Relaxed structures: TaVC

In TaVC, every Ta atom was replaced by Nb or Mo. Each began in the structure of TaVC, and the atoms and the lattice relaxed within its symmetry.

TaVC (P3m1), relaxed in PBE (GPAW):
{"group": "P3m1", "cell": {"a": 3.028, "c": 4.744}, "sites": [["C", "1a", 0, 0, 0.9854], ["Ta", "1b", "1/3", "2/3", 0.2593], ["V", "1c", "2/3", "1/3", 0.7553]]}

TaVC (P3m1), relaxed in LDA (VASP):
{"group": "P3m1", "cell": {"a": 2.98, "c": 4.672}, "sites": [["C", "1a", 0, 0, 0.9835], ["Ta", "1b", "1/3", "2/3", 0.261], ["V", "1c", "2/3", "1/3", 0.7555]]}

TaVC (P3m1), relaxed in vdW-DF-C09 (SIESTA):
{"group": "P3m1", "cell": {"a": 3.002, "c": 4.708}, "sites": [["C", "1a", 0, 0, 0.9846], ["Ta", "1b", "1/3", "2/3", 0.2615], ["V", "1c", "2/3", "1/3", 0.7539]]}

NbVC (P3m1), relaxed in PBE (GPAW):
{"group": "P3m1", "cell": {"a": 3.029, "c": 4.758}, "sites": [["C", "1a", 0, 0, 0.9848], ["Nb", "1b", "1/3", "2/3", 0.2579], ["V", "1c", "2/3", "1/3", 0.7573]]}

NbVC (P3m1), relaxed in LDA (VASP):
{"group": "P3m1", "cell": {"a": 2.982, "c": 4.686}, "sites": [["C", "1a", 0, 0, 0.9823], ["Nb", "1b", "1/3", "2/3", 0.2601], ["V", "1c", "2/3", "1/3", 0.7576]]}

NbVC (P3m1), relaxed in vdW-DF-C09 (SIESTA):
{"group": "P3m1", "cell": {"a": 3.005, "c": 4.73}, "sites": [["C", "1a", 0, 0, 0.9826], ["Nb", "1b", "1/3", "2/3", 0.2613], ["V", "1c", "2/3", "1/3", 0.7561]]}

MoVC (P3m1), relaxed in PBE (GPAW):
{"group": "P3m1", "cell": {"a": 2.985, "c": 4.578}, "sites": [["C", "1a", 0, 0, 0.9902], ["Mo", "1b", "1/3", "2/3", 0.2557], ["V", "1c", "2/3", "1/3", 0.7541]]}

MoVC (P3m1), relaxed in LDA (VASP):
{"group": "P3m1", "cell": {"a": 2.941, "c": 4.507}, "sites": [["C", "1a", 0, 0, 0.9882], ["Mo", "1b", "1/3", "2/3", 0.2577], ["V", "1c", "2/3", "1/3", 0.7541]]}

MoVC (P3m1), relaxed in vdW-DF-C09 (SIESTA):
{"group": "P3m1", "cell": {"a": 2.96, "c": 4.549}, "sites": [["C", "1a", 0, 0, 0.9883], ["Mo", "1b", "1/3", "2/3", 0.2595], ["V", "1c", "2/3", "1/3", 0.7522]]}

MoVC (P3m1), held on the lattice of TaVC, relaxed in PBE (GPAW):
{"group": "P3m1", "cell": {"a": 3.028, "c": 4.744}, "sites": [["C", "1a", 0, 0, 0.9911], ["Mo", "1b", "1/3", "2/3", 0.2487], ["V", "1c", "2/3", "1/3", 0.7602]]}

MoVC (P3m1), held on the lattice of TaVC, relaxed in LDA (VASP):
{"group": "P3m1", "cell": {"a": 2.98, "c": 4.672}, "sites": [["C", "1a", 0, 0, 0.9891], ["Mo", "1b", "1/3", "2/3", 0.2508], ["V", "1c", "2/3", "1/3", 0.7601]]}

MoVC (P3m1), held on the lattice of TaVC, relaxed in r2SCAN (VASP):
{"group": "P3m1", "cell": {"a": 3.013, "c": 4.727}, "sites": [["C", "1a", 0, 0, 0.9889], ["Mo", "1b", "1/3", "2/3", 0.2519], ["V", "1c", "2/3", "1/3", 0.7592]]}

MoVC (P3m1), held on the lattice of TaVC, relaxed in vdW-DF-C09 (SIESTA):
{"group": "P3m1", "cell": {"a": 3.002, "c": 4.709}, "sites": [["C", "1a", 0, 0, 0.9892], ["Mo", "1b", "1/3", "2/3", 0.2532], ["V", "1c", "2/3", "1/3", 0.7576]]}
